Mg3La3Pt2Ag (P-62m)

This crystal was built from Mg3La3Pt2Pd (P-62m) by replacing Pd by Ag.

Method
Structure relaxed by r2SCAN in the program VASP. Also run on that structure: the hybrid HSE06 (VASP). Relaxed separately: PBEsol (VASP) and the machine-learned potential PET-OMat-S.

Computing times, on virtual CPUs of a shared Intel Xeon server
Method | k-points | One run
r2SCAN (VASP) | 5×5×8 | 2.6 min on 6 CPUs
PBEsol (VASP) | 5×5×8 | 4.3 min on 1 CPU
OFR2 (VASP) | 5×5×8 | 9.9 min on 2 CPUs
SCAN (VASP) | 5×5×8 | 9.7 min on 2 CPUs
HSE06 (VASP) | 6×6×8 | 35 min on 16 CPUs
HSE03 (VASP) | 6×6×8 | 41 min on 16 CPUs
PET-OMat-S | n/a | under 1 s on 1 CPU
One run is the wall time to compute the 9-atom cell from scratch, at fixed geometry with those k-points, plus any analysis of its bands, orbitals and charges, which differs between methods. HSE06 (VASP) takes its exact exchange from every second k-point along each axis. HSE03 (VASP) takes its exact exchange from every second k-point along each axis.

HSE06 tends to make a metal's bands too wide and its moments too large, so a GGA is often nearer to measurement. The density of states is a broadened average over interpolated bands, and can be 20% or more from the value at the Fermi level itself.

Structure
The crystal is hexagonal (P-62m). Its primitive cell in POSCAR format:
Mg3La3Pt2Ag
1.0
3.8835 -6.7265 0
3.8835 6.7265 0
0 0 4.1671
Mg Ag La Pt
3 1 3 2
Direct
0.7581 0 0.5
0.2419 0.2419 0.5
0 0.7581 0.5
0 0 0
0.424 0 0
0.576 0.576 0
0 0.424 0
0.3333 0.6667 0.5
0.6667 0.3333 0.5

Properties
Property | Method and value
Formation energy (eV/atom) | r2SCAN gives −0.754, PBEsol gives −0.677, PET-OMat-S gives −0.703
Volume per atom (Å³) | r2SCAN gives 24.19, PBEsol gives 23.37, PET-OMat-S gives 24.49
Bulk modulus (GPa) | PET-OMat-S gives 59
Density of states at E_F (states/eV per atom) | r2SCAN gives 0.72, HSE06 gives 0.55, PBEsol gives 0.73

It has no band gap in r2SCAN. It has none in HSE06 or HSE03 either.

Stability
At 0 K, PET-OMat-S finds no imaginary vibration in a supercell of 18 atoms.